Relaxed structures: InAlPAs

One point defect at a time was put into InAlPAs: Al vacancy (next to 1 As and 3 P); In-on-Al antisite (next to 1 As and 3 P). The perfect cell has 36 atoms. Its lattice was held, and the atoms relaxed.

InAlPAs (Cm), relaxed in r2SCAN (VASP):
{"group": "Cm", "cell": {"a": 17.847, "b": 4.08, "c": 8.194, "beta": 103.35}, "sites": [["Al", "2a", 0.0021, 0, 0.5067], ["Al", "2a", 0.1616, 0.5, 0.8258], ["Al", "2a", 0.164, 0.5, 0.3353], ["As", "2a", 0.0854, 0, 0.3055], ["As", "2a", 0.2396, 0.5, 0.1195], ["As", "2a", 0.2431, 0.5, 0.6209], ["In", "2a", 0.0029, 0, 0.9966], ["In", "2a", 0.3345, 0, 0.1718], ["In", "2a", 0.3357, 0, 0.6638], ["P", "2a", 0.0865, 0, 0.7806], ["P", "2a", 0.4174, 0, 0.9587], ["P", "2a", 0.4271, 0, 0.4647]]}

InAlPAs (Cm), relaxed in PBEsol (VASP):
{"group": "Cm", "cell": {"a": 17.792, "b": 4.077, "c": 8.184, "beta": 103.37}, "sites": [["Al", "2a", 0.0016, 0, 0.5069], ["Al", "2a", 0.1614, 0.5, 0.8258], ["Al", "2a", 0.1641, 0.5, 0.3351], ["As", "2a", 0.0851, 0, 0.3052], ["As", "2a", 0.2402, 0.5, 0.1194], ["As", "2a", 0.2435, 0.5, 0.6215], ["In", "2a", 0.0029, 0, 0.9964], ["In", "2a", 0.3348, 0, 0.1716], ["In", "2a", 0.3359, 0, 0.664], ["P", "2a", 0.0862, 0, 0.781], ["P", "2a", 0.4176, 0, 0.9587], ["P", "2a", 0.4266, 0, 0.4644]]}

A neutral Al vacancy (next to 1 As and 3 P) in InAlPAs (Cm), 36-atom cell, spin-polarized, relaxed in r2SCAN (VASP):
35
Lattice="-1.8851 -4.0801 7.9744 -8.9233 -6.1201 0.0073 8.9233 -6.1201 -0.0073" pbc="T T T"
In -8.847 -6.122 0.079
As 4.091 -6.117 0.944
As -4.919 -8.144 0.958
As -4.926 -4.11 0.963
In -3.248 -10.162 1.392
In 5.66 -8.195 1.392
In -3.282 -6.131 1.359
As 0.952 -8.14 2.426
As 0.952 -4.095 2.437
As 0.779 -12.241 2.604
Al 2.222 -10.229 2.681
Al -6.696 -8.126 2.693
Al 2.328 -6.116 2.66
P 6.782 -8.22 3.649
P -2.151 -10.13 3.667
P -2.2 -6.124 3.688
Al -0.931 -8.145 4.022
Al -0.945 -4.094 4.025
As 3.182 -10.187 4.926
As -5.75 -8.171 4.947
As 3.196 -6.127 4.949
In -4.117 -10.207 5.24
In 4.83 -8.157 5.233
In -4.181 -6.119 5.292
P -8.887 -10.218 6.233
P 0.07 -8.148 6.211
P 0.169 -12.232 6.323
Al 1.357 -10.158 6.577
Al -7.6 -8.204 6.573
Al 1.321 -6.115 6.569
P -3.277 -14.287 7.627
P -3.286 -10.2 7.626
P -3.286 -6.118 7.644
In -1.824 -12.242 7.919
In -1.825 -8.157 7.945

A neutral Al vacancy (next to 1 As and 3 P) in InAlPAs (Cm), 36-atom cell, spin-polarized, relaxed in PBEsol (VASP) (doubtful):
35
Lattice="-1.8824 -4.0766 7.9641 -8.896 -6.1149 0.0107 8.896 -6.1149 -0.0107" pbc="T T T"
In -8.828 -6.115 0.128
As 4.1 -6.109 0.935
As -4.924 -8.13 0.988
As -4.919 -4.106 0.977
In -3.269 -6.126 1.348
In -3.229 -10.141 1.412
In 5.643 -8.194 1.421
As 0.945 -8.128 2.393
As 0.935 -4.102 2.441
As 0.626 -12.231 2.744
Al 2.181 -10.237 2.684
Al -6.717 -8.11 2.718
Al 2.34 -6.113 2.655
P -2.055 -10.217 3.654
P 6.841 -8.127 3.653
P -2.199 -6.12 3.681
Al -0.945 -8.151 4.005
Al -0.964 -4.083 4.041
As 3.182 -10.164 4.924
As -5.727 -8.172 4.957
As 3.202 -6.12 4.955
In -4.054 -10.205 5.204
In 4.855 -8.14 5.214
In -4.169 -6.11 5.288
P 0.098 -12.221 6.053
P 0.071 -8.153 6.196
P -8.872 -10.198 6.264
Al 1.316 -10.206 6.56
Al -7.614 -8.14 6.572
Al 1.309 -6.111 6.573
P -3.254 -14.256 7.629
P -3.265 -10.205 7.605
P -3.283 -6.113 7.651
In -1.742 -12.227 7.831
In -1.82 -8.155 7.928

A neutral In-on-Al antisite (next to 1 As and 3 P) in InAlPAs (Cm), 36-atom cell, relaxed in r2SCAN (VASP):
36
Lattice="-1.8851 -4.0801 7.9744 -8.9233 -6.1201 0.0073 8.9233 -6.1201 -0.0073" pbc="T T T"
In 0.046 -8.16 0.015
As -4.863 -8.155 0.931
As 4.07 -6.109 0.975
As -4.855 -4.096 0.955
In 5.638 -8.174 1.332
In -3.276 -10.179 1.352
In -3.266 -6.128 1.38
As 1.051 -12.24 2.334
As 0.952 -4.081 2.427
As 0.95 -8.159 2.463
Al 2.32 -10.185 2.666
Al -6.602 -8.178 2.659
Al 2.298 -6.118 2.676
P -2.259 -10.077 3.696
P 6.661 -8.279 3.674
P -2.179 -6.124 3.711
In -0.922 -12.24 4.036
Al -0.919 -4.106 4.023
Al -0.917 -8.134 4.059
As 3.172 -6.12 4.949
As 3.142 -10.219 4.961
As -5.78 -8.142 4.954
In -4.219 -10.177 5.312
In 4.706 -8.183 5.297
In -4.186 -6.121 5.294
P -8.844 -10.2 6.199
P 0.076 -8.16 6.235
P 0.116 -12.24 6.365
Al 1.336 -10.191 6.624
Al -7.592 -8.173 6.61
Al 1.325 -6.117 6.572
P -3.275 -14.283 7.639
P -3.28 -10.199 7.648
P -3.274 -6.119 7.638
In -1.825 -8.16 7.946
In -1.816 -4.081 7.9

A neutral In-on-Al antisite (next to 1 As and 3 P) in InAlPAs (Cm), 36-atom cell, relaxed in PBEsol (VASP):
36
Lattice="-1.8824 -4.0766 7.9641 -8.896 -6.1149 0.0107 8.896 -6.1149 -0.0107" pbc="T T T"
In 0.044 -8.154 0.012
As -4.839 -8.148 0.93
As 4.066 -6.104 0.971
As -4.831 -4.093 0.955
In 5.626 -8.166 1.327
In -3.261 -10.171 1.351
In -3.251 -6.123 1.378
As 1.043 -12.23 2.329
As 0.943 -4.077 2.421
As 0.941 -8.152 2.456
Al 2.315 -10.174 2.661
Al -6.579 -8.172 2.657
Al 2.291 -6.113 2.67
P -2.258 -10.076 3.69
P 6.634 -8.263 3.665
P -2.182 -6.119 3.705
In -0.922 -12.229 4.032
Al -0.928 -4.1 4.018
Al -0.925 -8.129 4.056
As 3.165 -6.114 4.944
As 3.136 -10.211 4.956
As -5.758 -8.135 4.954
In -4.206 -10.169 5.308
In 4.692 -8.175 5.29
In -4.172 -6.116 5.291
P -8.824 -10.191 6.195
P 0.069 -8.154 6.23
P 0.108 -12.229 6.356
Al 1.326 -10.181 6.615
Al -7.575 -8.166 6.604
Al 1.314 -6.111 6.562
P -3.266 -14.271 7.63
P -3.27 -10.19 7.638
P -3.264 -6.114 7.629
In -1.824 -8.153 7.934
In -1.814 -4.077 7.888
